Computed properties of LaSc2NSe2 (P-3m1)

LaSc2NSe2 was derived from LaSc2NO2 (P-3m1) by replacing O by Se.

Our DFT code relaxed the cell in r2SCAN, with our DFT code's soft PAW datasets, plane waves to 500 eV, Gaussian smearing of 0.1 eV. A copy was also relaxed with the hybrid HSE06 (our DFT code), PBEsol (our DFT code) and the machine-learned potential MACE-MPA-0.

Computing times, on virtual CPUs of a shared AMD EPYC server
Method | k-points | One run
r2SCAN (our DFT code) | 12×12×4 | 48 s on 1 CPU
r2SCAN (VASP) | 12×12×4 | not given
PBEsol (our DFT code) | 12×12×4 | 36 s on 1 CPU
mBEEF (VASP) | 12×12×4 | not given
r2SCAN (our DFT code, second run) | 12×12×4 | 34 s on 1 CPU
HSE06 (our DFT code) | 10×10×3 | 51 s on 4 CPUs
HISS (our DFT code) | 10×10×3 | 46 s on 4 CPUs
MACE-MPA-0 | n/a | under 1 s on 1 CPU
One run is the wall time to compute the 6-atom cell from scratch, at fixed geometry with those k-points, plus any analysis of its bands, orbitals and charges, which differs between methods.

HSE06 tends to make a metal's bands too wide and its moments too large, so a GGA is often nearer to measurement. The density of states is a broadened average over interpolated bands, and can be 20% or more from the value at the Fermi level itself.

The crystal is trigonal (P-3m1). Its primitive cell in JSON:
{"lattice_angstrom": [[3.5912, 0.0, 0.0], [-1.7956, 3.1101, 0.0], [0.0, 0.0, 10.2425]], "species": ["N", "Se", "Se", "Sc", "Sc", "La"], "fractional": [[0.0, 0.0, 0.5], [0.3333, 0.6667, 0.7823], [0.6667, 0.3333, 0.2177], [0.3333, 0.6667, 0.385], [0.6667, 0.3333, 0.615], [0.0, 0.0, 0.0]]}

Property | r2SCAN | HSE06 | PBEsol | MACE-MPA-0
Formation energy (eV/atom) | −1.847 | −1.773 | −1.718 | −1.647
Volume per atom (Å³) | 19.07 | 18.88 | 18.38 | 19.40
Bulk modulus (GPa) | n/a | 104 | 106 | 90
Density of states at E_F (states/eV per atom) | 0.40 | 0.31 | 0.42 | n/a
Shear modulus (GPa) | n/a | 56 | 61 | 54
Debye temperature from elasticity (K) | n/a | 385 | 398 | 378
Highest phonon at Γ (cm⁻¹) | 393 | 401 | 391 | 332

It has no band gap in r2SCAN, and the states at the Fermi level are mainly Sc d and La d. It has none in HSE06 or HISS either.

At 0 K, r2SCAN finds no imaginary vibration at the zone centre.